Crystal record: Hf2ZrIn3 (Cmmm)

The starting structure is a calculated one from the Alexandria database (agm005726424).

Our DFT code relaxed the cell in r2SCAN, with our DFT code's soft PAW datasets, plane waves to 500 eV, Gaussian smearing of 0.1 eV. A copy was also relaxed with the hybrid HSE06 (our DFT code), PBEsol (our DFT code) and the machine-learned potential PET-OMat-S.

Computing times, on virtual CPUs of a shared AMD EPYC server
Method | k-points | One run
r2SCAN (our DFT code) | 9×9×9 | 91 s on 1 CPU
PBEsol (our DFT code) | 9×9×9 | 66 s on 1 CPU
r2SCAN+rVV10 (VASP) | 9×9×9 | not given
OFR2 (VASP) | 9×9×9 | not given
HSE06 (our DFT code) | 7×7×7 | 1.8 min on 6 CPUs
HISS (our DFT code) | 7×7×7 | 75 s on 6 CPUs
PET-OMat-S | n/a | under 1 s on 1 CPU
One run is the wall time to compute the 6-atom cell from scratch, at fixed geometry with those k-points, plus any analysis of its bands, orbitals and charges, which differs between methods.

HSE06 tends to make a metal's bands too wide and its moments too large, so a GGA is often nearer to measurement. The density of states is a broadened average over interpolated bands, and can be 20% or more from the value at the Fermi level itself.

The crystal is orthorhombic (Cmmm). Its primitive cell in fractional coordinates:
a, b, c = 6.971, 6.971, 4.436 Å; α, β, γ = 90°, 90°, 143.15°
Zr 0 0 0
In 0.5 0.5 0.5
In 0.8328 0.1672 0.5
In 0.1672 0.8328 0.5
Hf 0.6679 0.3321 0
Hf 0.3321 0.6679 0

Property | r2SCAN | HSE06 | PBEsol | PET-OMat-S
Formation energy (eV/atom) | −0.320 | −0.297 | −0.284 | −0.218
Volume per atom (Å³) | 21.54 | 21.61 | 20.95 | 21.83
Bulk modulus (GPa) | n/a | 104 | 107 | 96
Density of states at E_F (states/eV per atom) | 0.55 | 0.48 | 0.64 | n/a
Shear modulus (GPa) | n/a | 63 | 57 | 47
Debye temperature from elasticity (K) | n/a | 296 | 280 | 258
Highest phonon at Γ (cm⁻¹) | 196 | 195 | 197 | 185

It has no band gap in r2SCAN, and the states at the Fermi level are mainly Hf d and Zr d. It has none in HSE06 or HISS either.

At 0 K, r2SCAN finds no imaginary vibration at the zone centre.